Relaxed structures: HgO

In HgO, every Hg atom was replaced by Mg, Zn or Cd. Each began in the structure of HgO, and the atoms and the lattice relaxed within its symmetry.

HgO (P3221), relaxed in PBE+D3(BJ) (our DFT code) (doubtful):
{"group": "P3_221", "cell": {"a": 3.663, "c": 8.837}, "sites": [["Hg", "3a", 0, 0.2317, "1/3"], ["O", "3b", 0, 0.5532, "5/6"]]}

HgO (P3221), relaxed in vdW-DF-C09 (SIESTA):
{"group": "P3_221", "cell": {"a": 3.427, "c": 8.512}, "sites": [["Hg", "3a", 0, 0.3081, "1/3"], ["O", "3b", 0, 0.4536, "5/6"]]}

MgO (Fm-3m), relaxed in vdW-DF-C09 (SIESTA):
{"group": "Fm-3m", "cell": {"a": 4.239}, "sites": [["Mg", "4b", 0, 0, 0.5], ["O", "4a", 0, 0, 0]]}

CdO (Fm-3m), relaxed in vdW-DF-C09 (SIESTA):
{"group": "Fm-3m", "cell": {"a": 4.684}, "sites": [["Cd", "4b", 0, 0, 0.5], ["O", "4a", 0, 0, 0]]}

CdO (P3221), held on the lattice of HgO, relaxed in PBE+D3(BJ) (our DFT code):
{"group": "P3_221", "cell": {"a": 3.662, "c": 8.842}, "sites": [["Cd", "3a", 0, 0.4926, "1/3"], ["O", "3b", 0, 0.4998, "5/6"]]}
